Relaxed structures: GdFe2B2

Films of GdFe2B2 with (100) faces were cut to different thicknesses. Each has the bulk's composition, and bare surfaces. The in-plane lattice was held at the bulk's, and all atoms relaxed.

GdFe2B2 (I4/mmm), spin-polarized, relaxed in PBEsol:
{"group": "I4/mmm", "cell": {"a": 3.58, "c": 9.411}, "sites": [["B", "4e", 0, 0, 0.3399], ["Fe", "4d", 0, 0.5, 0.25], ["Gd", "2a", 0, 0, 0]]}

GdFe2B2 (I4/mmm), spin-polarized, relaxed in r2SCAN:
{"group": "I4/mmm", "cell": {"a": 3.591, "c": 9.703}, "sites": [["B", "4e", 0, 0, 0.3386], ["Fe", "4d", 0, 0.5, 0.25], ["Gd", "2a", 0, 0, 0]]}

The (100) surface of GdFe2B2 (I4/mmm), 3.6 Å film, spin-polarized, relaxed in PBEsol:
10
Lattice="9.4112 0 0 0 3.5795 0 0 0 14.7898" pbc="T T F"
Gd 4.706 1.79 6.01
Fe 1.96 0 6.802
Fe 7.451 0 6.802
B 0.866 1.79 7.194
B 8.546 1.79 7.194
B 3.84 0 7.595
B 5.571 0 7.595
Fe 2.746 1.79 7.988
Fe 6.665 1.79 7.988
Gd 0 0 8.779

The (100) surface of GdFe2B2 (I4/mmm), 3.6 Å film, spin-polarized, relaxed in r2SCAN:
10
Lattice="9.7034 0 0 0 3.5902 0 0 0 14.7898" pbc="T T F"
Gd 4.852 1.795 5.968
Fe 2.006 0 6.755
Fe 7.697 0 6.755
B 0.865 1.795 7.238
B 8.838 1.795 7.238
B 3.986 0 7.552
B 5.717 0 7.552
Fe 2.845 1.795 8.035
Fe 6.858 1.795 8.035
Gd 0 0 8.822

The (100) surface of GdFe2B2 (I4/mmm), 5.4 Å film, spin-polarized, relaxed in PBEsol:
15
Lattice="9.4112 0 0 0 3.5795 0 0 0 16.5795" pbc="T T F"
Gd 4.706 1.79 6.451
B 1.523 1.79 6.685
B 7.889 1.79 6.685
Fe 2.358 0 6.764
Fe 7.054 0 6.764
Gd 0 0 8.29
B 3.807 0 8.29
B 5.605 0 8.29
Fe 2.595 1.79 8.29
Fe 6.816 1.79 8.29
Fe 2.358 0 9.815
Fe 7.054 0 9.815
B 1.523 1.79 9.895
B 7.889 1.79 9.895
Gd 4.706 1.79 10.129

The (100) surface of GdFe2B2 (I4/mmm), 5.4 Å film, spin-polarized, relaxed in r2SCAN:
15
Lattice="9.7034 0 0 0 3.5902 0 0 0 16.5795" pbc="T T F"
Gd 4.852 1.795 6.455
B 1.597 1.795 6.688
B 8.107 1.795 6.688
Fe 2.434 0 6.782
Fe 7.27 0 6.782
Gd 0 0 8.29
B 3.95 0 8.29
B 5.753 0 8.29
Fe 2.686 1.795 8.29
Fe 7.017 1.795 8.29
Fe 2.434 0 9.798
Fe 7.27 0 9.798
B 1.597 1.795 9.892
B 8.107 1.795 9.892
Gd 4.852 1.795 10.124

The (100) surface of GdFe2B2 (I4/mmm), 7.2 Å film, spin-polarized, relaxed in PBEsol:
20
Lattice="9.4112 0 0 0 3.5795 0 0 0 18.3693" pbc="T T F"
B 1.924 1.79 6.644
Gd 4.706 1.79 6.584
B 7.488 1.79 6.644
Fe 2.545 0 6.976
Fe 6.866 0 6.976
Gd 0 0 7.86
Fe 2.522 1.79 8.526
Fe 6.889 1.79 8.526
B 3.819 0 8.583
B 5.593 0 8.583
Fe 2.184 0 9.843
Fe 7.228 0 9.843
B 0.887 1.79 9.786
B 8.524 1.79 9.786
Gd 4.706 1.79 10.509
Fe 2.161 1.79 11.394
Fe 7.251 1.79 11.394
B 2.782 0 11.725
B 6.629 0 11.725
Gd 0 0 11.785

The (100) surface of GdFe2B2 (I4/mmm), 7.2 Å film, spin-polarized, relaxed in r2SCAN:
20
Lattice="9.7034 0 0 0 3.5902 0 0 0 18.3693" pbc="T T F"
B 1.992 1.795 6.594
Gd 4.852 1.795 6.587
B 7.711 1.795 6.594
Fe 2.61 0 6.96
Fe 7.094 0 6.96
Gd 0 0 7.844
Fe 2.566 1.795 8.521
Fe 7.137 1.795 8.521
B 3.954 0 8.561
B 5.75 0 8.561
Fe 2.286 0 9.849
Fe 7.418 0 9.849
B 0.898 1.795 9.809
B 8.805 1.795 9.809
Gd 4.852 1.795 10.525
Fe 2.242 1.795 11.409
Fe 7.461 1.795 11.409
Gd 0 0 11.782
B 2.859 0 11.775
B 6.844 0 11.775
